CoNiB2 (Pmc21)

This crystal was derived from FeB (Pnma) by making a 1 + 1 superlattice of Fe and Ni (010) planes, then replacing Fe by Co.

Structure relaxed by PBEsol in the program VASP. Relaxed separately: the machine-learned potential SevenNet-0.

Computing times, on virtual CPUs of a shared server
Method | k-points | One run
PBEsol (VASP) | 12×10×7 | not given
r2SCAN (GPAW) | 12×10×7 | 5.2 min on 8 CPUs
SevenNet-0 | n/a | under 1 s on 1 CPU
One run is the wall time to compute the 8-atom cell from scratch, at fixed geometry with those k-points, plus any analysis of its bands, orbitals and charges, which differs between methods.

The density of states is a broadened average over interpolated bands, and can be 20% or more from the value at the Fermi level itself. The properties listed below are for a state with no moment on Co or Ni.

The crystal is orthorhombic (Pmc21). Its primitive cell in fractional coordinates:
a, b, c = 2.97, 3.879, 5.349 Å; α, β, γ = 90°, 90°, 90°
B 0.25 0.1276 0.9671
B 0.75 0.8815 0.0319
B 0.75 0.6185 0.5319
B 0.25 0.3724 0.4671
Ni 0.25 0.6234 0.8219
Ni 0.25 0.8766 0.3219
Co 0.75 0.3805 0.1791
Co 0.75 0.1195 0.6791

Property | Method and value
Formation energy (eV/atom) | PBEsol gives −0.381, SevenNet-0 gives −0.347
Volume per atom (Å³) | PBEsol gives 7.70, SevenNet-0 gives 7.87
Bulk modulus (GPa) | SevenNet-0 gives 275
Density of states at E_F (states/eV per atom) | PBEsol gives 0.59

It has no band gap in PBEsol, and the states at the Fermi level are mainly Co d and Ni d.

At 0 K, SevenNet-0 finds no imaginary vibration in a supercell of 64 atoms.